Relaxed structures: Al3PAsSb

Hydrostatic pressure was applied to Al3PAsSb. The atoms and the lattice relaxed at each pressure.

Al3PAsSb (Cm), relaxed in HSE06 (VASP):
{"group": "Cm", "cell": {"a": 13.521, "b": 4.075, "c": 5.766, "beta": 115.22}, "sites": [["Al", "2a", 0.0043, 0, 0.0358], ["Al", "2a", 0.1758, 0.5, 0.653], ["Al", "2a", 0.3199, 0, 0.3124], ["As", "2a", 0.3306, 0.5, 0.0804], ["P", "2a", 0.1689, 0, 0.4205], ["Sb", "2a", 0.0005, 0.5, 0.748]]}

Al3PAsSb (Cm), at 0.5 GPa, relaxed in r2SCAN (VASP):
{"group": "Cm", "cell": {"a": 13.503, "b": 4.071, "c": 5.755, "beta": 115.21}, "sites": [["Al", "2a", 0.0042, 0, 0.0363], ["Al", "2a", 0.176, 0.5, 0.6529], ["Al", "2a", 0.3198, 0, 0.3119], ["As", "2a", 0.3305, 0.5, 0.0805], ["P", "2a", 0.169, 0, 0.4206], ["Sb", "2a", 0.0005, 0.5, 0.7478]]}

Al3PAsSb (Cm), at 0.5 GPa, relaxed in PBEsol (VASP):
{"group": "Cm", "cell": {"a": 13.488, "b": 4.07, "c": 5.747, "beta": 115.21}, "sites": [["Al", "2a", 0.0045, 0, 0.0365], ["Al", "2a", 0.176, 0.5, 0.6524], ["Al", "2a", 0.3195, 0, 0.3119], ["As", "2a", 0.3306, 0.5, 0.0806], ["P", "2a", 0.1689, 0, 0.4212], ["Sb", "2a", 0.0005, 0.5, 0.7474]]}

Al3PAsSb (Cm), at 0.5 GPa, relaxed in HSE06 (VASP):
{"group": "Cm", "cell": {"a": 13.49, "b": 4.065, "c": 5.752, "beta": 115.22}, "sites": [["Al", "2a", 0.0043, 0, 0.0359], ["Al", "2a", 0.1758, 0.5, 0.6529], ["Al", "2a", 0.3199, 0, 0.3123], ["As", "2a", 0.3306, 0.5, 0.0805], ["P", "2a", 0.1689, 0, 0.4206], ["Sb", "2a", 0.0005, 0.5, 0.7478]]}

Al3PAsSb (Cm), at 1 GPa, relaxed in r2SCAN (VASP):
{"group": "Cm", "cell": {"a": 13.473, "b": 4.062, "c": 5.742, "beta": 115.21}, "sites": [["Al", "2a", 0.0042, 0, 0.0365], ["Al", "2a", 0.1761, 0.5, 0.6528], ["Al", "2a", 0.3197, 0, 0.3118], ["As", "2a", 0.3305, 0.5, 0.0805], ["P", "2a", 0.169, 0, 0.4207], ["Sb", "2a", 0.0005, 0.5, 0.7477]]}

Al3PAsSb (Cm), at 1 GPa, relaxed in PBEsol (VASP):
{"group": "Cm", "cell": {"a": 13.457, "b": 4.06, "c": 5.733, "beta": 115.2}, "sites": [["Al", "2a", 0.0045, 0, 0.0366], ["Al", "2a", 0.1761, 0.5, 0.6524], ["Al", "2a", 0.3195, 0, 0.3118], ["As", "2a", 0.3306, 0.5, 0.0806], ["P", "2a", 0.1689, 0, 0.4214], ["Sb", "2a", 0.0005, 0.5, 0.7472]]}

Al3PAsSb (Cm), at 1 GPa, relaxed in HSE06 (VASP):
{"group": "Cm", "cell": {"a": 13.46, "b": 4.056, "c": 5.739, "beta": 115.22}, "sites": [["Al", "2a", 0.0043, 0, 0.036], ["Al", "2a", 0.1759, 0.5, 0.6529], ["Al", "2a", 0.3199, 0, 0.3123], ["As", "2a", 0.3306, 0.5, 0.0805], ["P", "2a", 0.1689, 0, 0.4207], ["Sb", "2a", 0.0005, 0.5, 0.7477]]}

Al3PAsSb (Cm), at 1.5 GPa, relaxed in r2SCAN (VASP):
{"group": "Cm", "cell": {"a": 13.444, "b": 4.054, "c": 5.729, "beta": 115.21}, "sites": [["Al", "2a", 0.0042, 0, 0.0366], ["Al", "2a", 0.1761, 0.5, 0.6528], ["Al", "2a", 0.3197, 0, 0.3118], ["As", "2a", 0.3305, 0.5, 0.0805], ["P", "2a", 0.169, 0, 0.4208], ["Sb", "2a", 0.0005, 0.5, 0.7476]]}

Al3PAsSb (Cm), at 1.5 GPa, relaxed in PBEsol (VASP):
{"group": "Cm", "cell": {"a": 13.427, "b": 4.051, "c": 5.72, "beta": 115.2}, "sites": [["Al", "2a", 0.0045, 0, 0.0367], ["Al", "2a", 0.1761, 0.5, 0.6523], ["Al", "2a", 0.3195, 0, 0.3117], ["As", "2a", 0.3306, 0.5, 0.0807], ["P", "2a", 0.1689, 0, 0.4215], ["Sb", "2a", 0.0005, 0.5, 0.7471]]}

Al3PAsSb (Cm), at 1.5 GPa, relaxed in HSE06 (VASP):
{"group": "Cm", "cell": {"a": 13.43, "b": 4.047, "c": 5.726, "beta": 115.22}, "sites": [["Al", "2a", 0.0043, 0, 0.0361], ["Al", "2a", 0.1759, 0.5, 0.6528], ["Al", "2a", 0.3198, 0, 0.3122], ["As", "2a", 0.3305, 0.5, 0.0805], ["P", "2a", 0.1689, 0, 0.4208], ["Sb", "2a", 0.0005, 0.5, 0.7476]]}
